Relaxed structures: InSbTe3

One point defect at a time was put into InSbTe3: Te-on-In antisite; Sb interstitial. The perfect cell has 35 atoms. Its lattice was held, and the atoms relaxed.

InSbTe3 (R3m), relaxed in PBE+D3(BJ) (VASP):
{"group": "R3m", "cell": {"a": 4.276, "c": 29.169}, "sites": [["In", "3a", 0, 0, 0.5995], ["Sb", "3a", 0, 0, 0.399], ["Te", "3a", 0, 0, 0.213], ["Te", "3a", 0, 0, 0.7907], ["Te", "3a", 0, 0, 0.9978]]}

A neutral Te-on-In antisite in InSbTe3 (R3m), 35-atom cell, relaxed in PBE+D3(BJ) (VASP):
{"group": "R3", "cell": {"a": 11.314, "c": 29.169}, "sites": [["In", "9b", 0.0474, 0.8103, 0.2098], ["In", "9b", 0.1421, 0.4291, 0.543], ["Sb", "3a", 0, 0, 0.7439], ["Sb", "9b", 0.0481, 0.8105, 0.4106], ["Sb", "9b", 0.1456, 0.4283, 0.7435], ["Te", "3a", 0, 0, 0.1441], ["Te", "3a", 0, 0, 0.3518], ["Te", "3a", 0, 0, 0.5437], ["Te", "3a", 0, 0, 0.9302], ["Te", "9b", 0.0468, 0.8075, 0.0175], ["Te", "9b", 0.0476, 0.8084, 0.8115], ["Te", "9b", 0.048, 0.8091, 0.5993], ["Te", "9b", 0.1394, 0.4237, 0.1445], ["Te", "9b", 0.1421, 0.4278, 0.3523], ["Te", "9b", 0.1432, 0.4285, 0.9303]]}

A neutral Sb interstitial in InSbTe3 (R3m), 35-atom cell, relaxed in PBE+D3(BJ) (VASP):
{"group": "R3", "cell": {"a": 11.314, "c": 29.169}, "sites": [["In", "3a", 0, 0, 0.5279], ["In", "9b", 0.0519, 0.8216, 0.2105], ["In", "9b", 0.1371, 0.4413, 0.5428], ["Sb", "3a", 0, 0, 0.6408], ["Sb", "3a", 0, 0, 0.755], ["Sb", "9b", 0.0333, 0.8059, 0.4123], ["Sb", "9b", 0.1523, 0.4341, 0.744], ["Te", "3a", 0, 0, 0.1439], ["Te", "3a", 0, 0, 0.3513], ["Te", "3a", 0, 0, 0.9327], ["Te", "9b", 0.0437, 0.8032, 0.8118], ["Te", "9b", 0.0505, 0.811, 0.0175], ["Te", "9b", 0.053, 0.8084, 0.59], ["Te", "9b", 0.1329, 0.4198, 0.1432], ["Te", "9b", 0.1348, 0.4143, 0.3577], ["Te", "9b", 0.1459, 0.4287, 0.9331]]}
